Relaxed structures: YBiCr2O6

Biaxial strain was applied to YBiCr2O6 in the (0001) plane. Positive strain is tensile. The atoms and the rest of the lattice relaxed, so that the only stress is the imposed one.

YBiCr2O6 (R3), +1.2% biaxial strain in the (0001) plane, spin-polarized, relaxed in PBE (GPAW):
{"group": "R3", "cell": {"a": 5.593, "c": 14.125}, "sites": [["Bi", "3a", 0, 0, 0.8818], ["Cr", "3a", 0, 0, 0.4014], ["Cr", "3a", 0, 0, 0.601], ["O", "9b", 0.0035, 0.6626, 0.3367], ["O", "9b", 0.0869, 0.3925, 0.1679], ["Y", "3a", 0, 0, 0.1019]]}

YBiCr2O6 (R3), +2.4% biaxial strain in the (0001) plane, spin-polarized, relaxed in PBE (GPAW):
{"group": "R3", "cell": {"a": 5.659, "c": 13.904}, "sites": [["Bi", "3a", 0, 0, 0.8803], ["Cr", "3a", 0, 0, 0.4009], ["Cr", "3a", 0, 0, 0.6014], ["O", "9b", 0.0002, 0.6588, 0.3365], ["O", "9b", 0.088, 0.3947, 0.1678], ["Y", "3a", 0, 0, 0.1044]]}

YBiCr2O6 (R3), +3.6% biaxial strain in the (0001) plane, spin-polarized, relaxed in PBE (GPAW):
{"group": "R3", "cell": {"a": 5.725, "c": 13.691}, "sites": [["Bi", "3a", 0, 0, 0.8788], ["Cr", "3a", 0, 0, 0.4006], ["Cr", "3a", 0, 0, 0.6019], ["O", "9b", 0.0116, 0.6752, 0.6695], ["O", "9b", 0.0891, 0.3969, 0.1678], ["Y", "3a", 0, 0, 0.1069]]}

YBiCr2O6 (R3), +3.6% biaxial strain in the (0001) plane, other dimensions held, spin-polarized, relaxed in PBE (GPAW):
{"group": "R3", "cell": {"a": 5.725, "c": 14.348}, "sites": [["Bi", "3a", 0, 0, 0.1134], ["Cr", "3a", 0, 0, 0.4011], ["Cr", "3a", 0, 0, 0.5968], ["O", "9b", 0.0046, 0.6577, 0.6647], ["O", "9b", 0.027, 0.2707, 0.4997], ["Y", "3a", 0, 0, 0.8954]]}
